Relaxed structures: CdSiAs2

In CdSiAs2, one Cd atom in 8 was replaced by Fe, Te or W. All runs used one cell of 32 atoms, in which the atoms and the lattice relaxed.

CdSiAs2 (I-42d), relaxed in SG4 (VASP):
{"group": "I-42d", "cell": {"a": 5.891, "c": 10.878}, "sites": [["As", "8d", 0.2115, 0.75, 0.625], ["Cd", "4a", 0, 0, 0], ["Si", "4b", 0, 0, 0.5]]}

Fe substituting for Cd in CdSiAs2 (I-42d), 1 in 8, spin-polarized, relaxed in r2SCAN (VASP):
{"group": "I-4", "cell": {"a": 8.329, "c": 21.802}, "sites": [["As", "8g", 0.0196, 0.2296, 0.1867], ["As", "8g", 0.0196, 0.7285, 0.9384], ["As", "8g", 0.0198, 0.7326, 0.4355], ["As", "8g", 0.0218, 0.2413, 0.6927], ["Cd", "2a", 0, 0, 0], ["Cd", "2b", 0, 0, 0.5], ["Cd", "2c", 0, 0.5, 0.25], ["Cd", "8g", 0.2444, 0.7476, 0.6266], ["Fe", "2d", 0, 0.5, 0.75], ["Si", "4e", 0, 0, 0.2491], ["Si", "4f", 0, 0.5, 0.0022], ["Si", "8g", 0.2472, 0.7472, 0.8741]]}

Fe substituting for Cd in CdSiAs2 (I-42d), 1 in 8, spin-polarized, relaxed in PBEsol (VASP):
{"group": "I-4", "cell": {"a": 8.267, "c": 21.875}, "sites": [["As", "8g", 0.0173, 0.7299, 0.9387], ["As", "8g", 0.018, 0.7351, 0.435], ["As", "8g", 0.0183, 0.2311, 0.1866], ["As", "8g", 0.0205, 0.2474, 0.6937], ["Cd", "2a", 0, 0, 0], ["Cd", "2b", 0, 0, 0.5], ["Cd", "2c", 0, 0.5, 0.25], ["Cd", "8g", 0.2434, 0.747, 0.6271], ["Fe", "2d", 0, 0.5, 0.75], ["Si", "4e", 0, 0, 0.2494], ["Si", "4f", 0, 0.5, 0.0028], ["Si", "8g", 0.246, 0.7462, 0.8741]]}

Te substituting for Cd in CdSiAs2 (I-42d), 1 in 8, relaxed in r2SCAN (VASP):
32
Lattice="5.899 -5.9262 -0.0688 -6.0019 -6.0294 0.0032 0.0145 -6.038 -10.9534" pbc="T T T"
Cd 0.123 -12.101 -10.9
As 4.137 -10.706 -9.774
As -1.657 -10.52 -9.682
As 1.795 -7.539 -9.582
As 1.677 -13.713 -9.514
Si -3.015 -11.91 -8.359
Si 2.863 -12.099 -8.327
Cd -0.035 -8.98 -8.239
Te -0.866 -15.264 -7.87
As 1.421 -10.78 -6.95
As -4.575 -10.717 -6.941
As -1.48 -7.26 -6.852
As -2.128 -12.71 -6.38
Cd 2.967 -9.139 -5.56
Si -0.106 -11.883 -5.522
Cd -3.034 -8.972 -5.538
Si 0.008 -6.014 -5.49
As 1.271 -7.512 -4.16
As -1.269 -10.376 -4.11
As -4.763 -7.516 -4.14
As -1.202 -4.565 -4.041
Cd 2.973 -5.922 -2.869
Si -0.044 -8.891 -2.752
Si 0.028 -2.999 -2.758
Cd -3.034 -6.022 -2.744
As 4.458 -7.652 -1.486
As 1.48 -10.138 -1.445
As 1.509 -4.248 -1.382
As -1.504 -7.676 -1.347
Si -3.007 -8.971 -0.07
Cd -5.828 -6.066 -0.123
Si -2.92 -2.949 -0.024

Te substituting for Cd in CdSiAs2 (I-42d), 1 in 8, relaxed in PBEsol (VASP):
32
Lattice="5.8542 -5.8654 -0.076 -5.9563 -5.9675 -0.0011 0.0169 -5.9864 -11.0069" pbc="T T T"
Cd 0.16 -12.022 -10.945
As 4.134 -10.617 -9.826
As -1.596 -10.434 -9.755
As 1.77 -7.489 -9.628
As 1.634 -13.653 -9.525
Si 2.833 -11.994 -8.379
Si -2.989 -11.792 -8.427
Cd -0.049 -8.894 -8.28
Te -0.922 -15.061 -7.896
As 1.402 -10.666 -6.997
As -4.534 -10.557 -7.002
As -1.46 -7.196 -6.885
As -2.203 -12.535 -6.365
Si -0.114 -11.775 -5.559
Cd 2.96 -9.075 -5.614
Cd -3 -8.88 -5.573
Si 0.034 -5.938 -5.534
As -4.707 -7.451 -4.165
As 1.3 -7.448 -4.207
As -1.274 -10.271 -4.139
As -1.203 -4.533 -4.06
Cd 2.943 -5.859 -2.899
Si -0.041 -8.791 -2.776
Cd -3.017 -5.969 -2.766
Si 0.026 -2.973 -2.765
As 1.482 -10.047 -1.47
As 4.427 -7.538 -1.5
As -1.486 -7.569 -1.358
As 1.499 -4.239 -1.386
Si -2.974 -8.89 -0.08
Cd -5.763 -6.001 -0.122
Si -2.886 -2.917 -0.027

W substituting for Cd in CdSiAs2 (I-42d), 1 in 8, relaxed in r2SCAN (VASP):
{"group": "I-4", "cell": {"a": 8.282, "c": 22.17}, "sites": [["As", "8g", 0.0178, 0.7329, 0.4357], ["As", "8g", 0.019, 0.7295, 0.9393], ["As", "8g", 0.0208, 0.2479, 0.6923], ["As", "8g", 0.0219, 0.2305, 0.1864], ["Cd", "2a", 0, 0, 0], ["Cd", "2b", 0, 0, 0.5], ["Cd", "2c", 0, 0.5, 0.25], ["Cd", "8g", 0.2451, 0.2522, 0.8736], ["Si", "4e", 0, 0, 0.2478], ["Si", "4f", 0, 0.5, 0.0021], ["Si", "8g", 0.2471, 0.7474, 0.8757], ["W", "2d", 0, 0.5, 0.75]]}

W substituting for Cd in CdSiAs2 (I-42d), 1 in 8, relaxed in PBEsol (VASP):
{"group": "I-4", "cell": {"a": 8.242, "c": 22.207}, "sites": [["As", "8g", 0.0148, 0.7349, 0.4355], ["As", "8g", 0.0168, 0.7309, 0.9394], ["As", "8g", 0.0202, 0.25, 0.6924], ["As", "8g", 0.0217, 0.2321, 0.1866], ["Cd", "2a", 0, 0, 0], ["Cd", "2b", 0, 0, 0.5], ["Cd", "2c", 0, 0.5, 0.25], ["Cd", "8g", 0.2438, 0.2519, 0.8729], ["Si", "4e", 0, 0, 0.2481], ["Si", "4f", 0, 0.5, 0.0025], ["Si", "8g", 0.2469, 0.253, 0.624], ["W", "2d", 0, 0.5, 0.75]]}

W substituting for Cd in CdSiAs2 (I-42d), 1 in 8, relaxed in SG4 (VASP):
{"group": "I-4", "cell": {"a": 8.233, "c": 22.085}, "sites": [["As", "8g", 0.0142, 0.7344, 0.4352], ["As", "8g", 0.0172, 0.7302, 0.9395], ["As", "8g", 0.022, 0.2493, 0.6926], ["As", "8g", 0.0228, 0.2316, 0.1866], ["Cd", "2a", 0, 0, 0], ["Cd", "2b", 0, 0, 0.5], ["Cd", "2c", 0, 0.5, 0.25], ["Cd", "8g", 0.2426, 0.2524, 0.8721], ["Si", "4e", 0, 0, 0.2481], ["Si", "4f", 0, 0.5, 0.0027], ["Si", "8g", 0.2468, 0.2529, 0.6236], ["W", "2d", 0, 0.5, 0.75]]}
